Mo3Al3Co2 (Pmm2)

Mo3Al3Co2 was derived from Mo3Ru3Co2 (Pmm2; itself made from Ru by substitution) by replacing Ru by Al.

How was it computed?
Structure relaxed by PBEsol in the program VASP. Also run on that structure: r2SCAN (VASP). Relaxed separately: the machine-learned potential MACE-MPA-0.

Computing times, on virtual CPUs of a shared AMD EPYC server
Method | k-points | One run
PBEsol (VASP) | 14×9×4 | not given
r2SCAN (VASP) | 14×9×4 | not given
MACE-MPA-0 | n/a | under 1 s on 1 CPU
PBEsol+DMFT (w2dynamics) | 14×8×4 | 20 min on 16 CPUs
One run is the wall time to compute the 8-atom cell from scratch, at fixed geometry with those k-points, plus any analysis of its bands, orbitals and charges, which differs between methods. DMFT's k-points and times are for primitive cells, which can have fewer atoms, and one run covers its bands and all the iterations of its loop.

A machine-learned potential finds that this structure, once disturbed, distorts and gains at least 151 meV per atom. The density of states is a broadened average over interpolated bands, and can be 20% or more from the value at the Fermi level itself. The spins were started parallel, and another order may lie lower.

What does the calculation predict?
Formation energy (eV/atom): PBEsol gives −0.036, MACE-MPA-0 gives −0.083
Spin moment per atom (μB): PBEsol gives 0.05, r2SCAN gives 0.20
Volume per atom (Å³): PBEsol gives 13.76, MACE-MPA-0 gives 13.93
Density of states at E_F (states/eV per atom): PBEsol gives 0.89, r2SCAN gives 0.73

It has no band gap in PBEsol, and the states at the Fermi level are mainly Co d and Mo d. Dynamical mean-field theory (PBEsol+DMFT in w2dynamics; U = 7.3 eV and J = 0.88 eV on Co d; U = 3.2 eV and J = 0.53 eV on Mo d) describes the paramagnet at 600 K. Such results depend on U and J. The paramagnet is a Fermi liquid. It has a mass enhancement of 1.4 and no large unscreened d moment.

What is known of its stability?
At 0 K, MACE-MPA-0 finds it unstable, with imaginary vibration at the zone centre (down to 82i cm⁻¹).

Where are the atoms?
data_Mo3Al3Co2
_symmetry_space_group_name_H-M 'Pmm2'
_symmetry_Int_Tables_number 25
_cell_length_a 2.677
_cell_length_b 4.476
_cell_length_c 9.188
_cell_angle_alpha 90
_cell_angle_beta 90
_cell_angle_gamma 90
loop_
_atom_site_label
_atom_site_fract_x
_atom_site_fract_y
_atom_site_fract_z
Co1 0 0.5 0.8261
Co2 0.5 0 0.9213
Mo1 0 0.5 0.32
Mo2 0.5 0 0.4319
Mo3 0.5 0.5 0.0532
Al1 0.5 0.5 0.5978
Al2 0 0 0.6983
Al3 0 0 0.1515